Trigonal Pb3Si2GeN6 from first principles

This crystal was built from PbGeN2 (P3m1; itself made from InN by substitution) by replacing 66.7% of the Ge by Si in an ordered pattern.

Structure relaxed by PBE+D3(BJ) in our DFT code. Also run on that structure: LAK (VASP).

Computing times, on virtual CPUs of a shared Intel Xeon (Granite Rapids) server
Method | k-points | One run
PBE+D3(BJ) (our DFT code) | 5×5×3 | 53 s on 1 CPU
LAK (VASP) | 5×5×3 | not given
One run is the wall time to compute the 12-atom cell from scratch, at fixed geometry with those k-points, plus any analysis of its bands, orbitals and charges, which differs between methods.

A machine-learned potential finds that this structure, once disturbed, distorts and gains at least 20 meV per atom. Spin-orbit coupling is left out of the properties listed below, though the crystal holds Pb.

Property | Method and value
Band gap (eV) | PBE+D3(BJ) gives 0.85, LAK gives 1.23
Formation energy (eV/atom) | PBE+D3(BJ) gives −0.010
Volume per atom (Å³) | PBE+D3(BJ) gives 15.51
Mean static permittivity | PBE+D3(BJ) gives 11.9
Harmonic-mean electron mass (m_e) | LAK gives 0.523
Harmonic-mean hole mass (m_e) | PBE+D3(BJ) gives 0.46, LAK gives 0.48

In PBE+D3(BJ) the gap is indirect; the valence edge is mainly N p; the conduction edge is mainly Pb p and N p.

At 0 K, PBE+D3(BJ) finds it unstable against strain.

The crystal is trigonal (P31m). Its primitive cell in extended XYZ format, in Å:
12
Lattice="0 5.4765 0 -4.7428 2.7382 0 0 0 7.1644" pbc="T T T"
N 0 0 5.595
N -1.581 2.738 5.595
N -3.162 5.476 5.669
N -3.162 3.542 3.352
N -0.094 3.705 3.352
N -1.487 0.967 3.352
Si 0 0 3.873
Si -1.581 2.738 3.873
Ge -3.162 5.476 3.836
Pb -3.162 3.632 6.942
Pb -0.016 3.66 6.942
Pb -1.565 0.922 6.942